Relaxed structures: WMo2Al

One point defect at a time was put into WMo2Al: Al vacancy; Mo-on-Al antisite; Al-on-Mo antisite. The perfect cell has 32 atoms. Its lattice was held, and the atoms relaxed.

A neutral Al vacancy in WMo2Al (Fm-3m), 32-atom cell, relaxed in r2SCAN (VASP):
{"group": "Fm-3m", "cell": {"a": 12.549}, "sites": [["Al", "4b", 0, 0, 0.5], ["Al", "24d", 0, 0.25, 0.25], ["Mo", "32f", 0.1164, 0.1164, 0.1164], ["Mo", "32f", 0.1264, 0.1264, 0.3736], ["W", "8c", 0.25, 0.25, 0.25], ["W", "24e", 0, 0, 0.2593]]}

A neutral Al vacancy in WMo2Al (Fm-3m), 32-atom cell, relaxed in PBEsol (GPAW):
{"group": "Fm-3m", "cell": {"a": 12.473}, "sites": [["Al", "4b", 0, 0, 0.5], ["Al", "24d", 0, 0.25, 0.25], ["Mo", "32f", 0.1178, 0.1178, 0.1178], ["Mo", "32f", 0.126, 0.126, 0.374], ["W", "8c", 0.25, 0.25, 0.25], ["W", "24e", 0, 0, 0.2573]]}

A neutral Mo-on-Al antisite in WMo2Al (Fm-3m), 32-atom cell, relaxed in r2SCAN (VASP):
{"group": "Fm-3m", "cell": {"a": 12.549}, "sites": [["Al", "4b", 0, 0, 0.5], ["Al", "24d", 0, 0.25, 0.25], ["Mo", "4a", 0, 0, 0], ["Mo", "32f", 0.1233, 0.1233, 0.1233], ["Mo", "32f", 0.1252, 0.1252, 0.3748], ["W", "8c", 0.25, 0.25, 0.25], ["W", "24e", 0, 0, 0.2536]]}

A neutral Mo-on-Al antisite in WMo2Al (Fm-3m), 32-atom cell, relaxed in PBEsol (GPAW):
{"group": "Fm-3m", "cell": {"a": 12.473}, "sites": [["Al", "4b", 0, 0, 0.5], ["Al", "24d", 0, 0.25, 0.25], ["Mo", "4a", 0, 0, 0], ["Mo", "32f", 0.1234, 0.1234, 0.1234], ["Mo", "32f", 0.1253, 0.1253, 0.3747], ["W", "8c", 0.25, 0.25, 0.25], ["W", "24e", 0, 0, 0.2533]]}

A neutral Al-on-Mo antisite in WMo2Al (Fm-3m), 32-atom cell, relaxed in r2SCAN (VASP):
{"group": "F-43m", "cell": {"a": 12.549}, "sites": [["Al", "4a", 0, 0, 0], ["Al", "16e", 0.1238, 0.1238, 0.6238], ["Al", "16e", 0.126, 0.126, 0.126], ["Mo", "4b", 0, 0, 0.5], ["Mo", "4c", 0.25, 0.25, 0.25], ["Mo", "4d", 0.25, 0.25, 0.75], ["Mo", "24f", 0, 0, 0.2487], ["Mo", "24g", 0.0014, 0.25, 0.25], ["W", "16e", 0.1249, 0.1249, 0.3751], ["W", "16e", 0.1275, 0.1275, 0.8725]]}

A neutral Al-on-Mo antisite in WMo2Al (Fm-3m), 32-atom cell, relaxed in PBEsol (GPAW):
{"group": "F-43m", "cell": {"a": 12.473}, "sites": [["Al", "4a", 0, 0, 0], ["Al", "16e", 0.1242, 0.1242, 0.6242], ["Al", "16e", 0.1258, 0.1258, 0.1258], ["Mo", "4b", 0, 0, 0.5], ["Mo", "4c", 0.25, 0.25, 0.25], ["Mo", "4d", 0.25, 0.25, 0.75], ["Mo", "24f", 0, 0, 0.2491], ["Mo", "24g", 0.0014, 0.25, 0.25], ["W", "16e", 0.125, 0.125, 0.375], ["W", "16e", 0.1275, 0.1275, 0.8725]]}
